Relaxed structures: LaNbO4

In LaNbO4, every O atom was replaced by S or Se. Each began in the structure of LaNbO4, and the atoms and the lattice relaxed within its symmetry.

LaNbO4 (I41/a), relaxed in TM (VASP):
{"group": "I4_1/a", "origin": 2, "cell": {"a": 5.393, "c": 11.563}, "sites": [["La", "4b", 0, 0.25, 0.625], ["Nb", "4a", 0, 0.25, 0.125], ["O", "16f", 0.1642, 0.0075, 0.2122]]}

LaNbS4 (I41/a), relaxed in TM (VASP):
{"group": "I4_1/a", "origin": 2, "cell": {"a": 6.4, "c": 14.4}, "sites": [["La", "4b", 0, 0.25, 0.625], ["Nb", "4a", 0, 0.25, 0.125], ["S", "16f", 0.1538, 0.4895, 0.7903]]}

LaNbSe4 (I41/a), relaxed in PBEsol (our DFT code):
{"group": "I4_1/a", "origin": 2, "cell": {"a": 6.647, "c": 14.936}, "sites": [["La", "4b", 0, 0.25, 0.625], ["Nb", "4a", 0, 0.25, 0.125], ["Se", "16f", 0.155, 0.4857, 0.7891]]}

LaNbSe4 (I41/a), relaxed in TM (VASP):
{"group": "I4_1/a", "origin": 2, "cell": {"a": 6.687, "c": 15.085}, "sites": [["La", "4b", 0, 0.25, 0.625], ["Nb", "4a", 0, 0.25, 0.125], ["Se", "16f", 0.1542, 0.486, 0.7901]]}
